Crystal record: Pt2AuCu2Pd3 (C2/m)

This crystal was modelled from Pt2AuCu5 (I4/mmm) by replacing 60% of the Cu by Pd in an ordered pattern.

Method
Structure relaxed by r2SCAN in the program VASP. Relaxed separately: PBEsol (VASP) and the machine-learned potential PET-OMAD-S.

Computing times, on virtual CPUs of a shared Intel Xeon server
Method | k-points | One run
r2SCAN (VASP) | 10×10×10 | 7.7 min on 16 CPUs
PBEsol (VASP) | 10×10×10 | 5.9 min on 8 CPUs
r2SCAN-L (VASP) | 10×10×10 | 3.5 min on 16 CPUs
PET-OMAD-S | n/a | under 1 s on 1 CPU
One run is the wall time to compute the 8-atom cell from scratch, at fixed geometry with those k-points, plus any analysis of its bands, orbitals and charges, which differs between methods.

The density of states is a broadened average over interpolated bands, and can be 20% or more from the value at the Fermi level itself.

Properties
Property | Method and value
Formation energy (eV/atom) | r2SCAN gives −0.070, PBEsol gives −0.054, PET-OMAD-S gives −0.060
Volume per atom (Å³) | r2SCAN gives 14.65, PBEsol gives 14.28, PET-OMAD-S gives 14.25
Bulk modulus (GPa) | PET-OMAD-S gives 200
Density of states within 0.4 eV of E_F (states/eV per atom) | r2SCAN gives 0.84, PBEsol gives 0.94

It has no band gap in r2SCAN, and the states at the Fermi level are mainly Pd d and Pt d.

Stability
At 0 K, PET-OMAD-S finds no imaginary vibration in a supercell of 64 atoms.

Structure
Monoclinic, C2/m (No. 12), with a = 7.735 Å, b = 7.775 Å, c = 5.452 Å, β = 134.4°
Cu 2a (0, 0, 0), 2d (0, 1/2, 1/2)
Pd 2c (0, 0, 1/2), 4e (1/4, 1/4, 0)
Pt 4f (1/4, 1/4, 1/2)
Au 2b (0, 1/2, 0)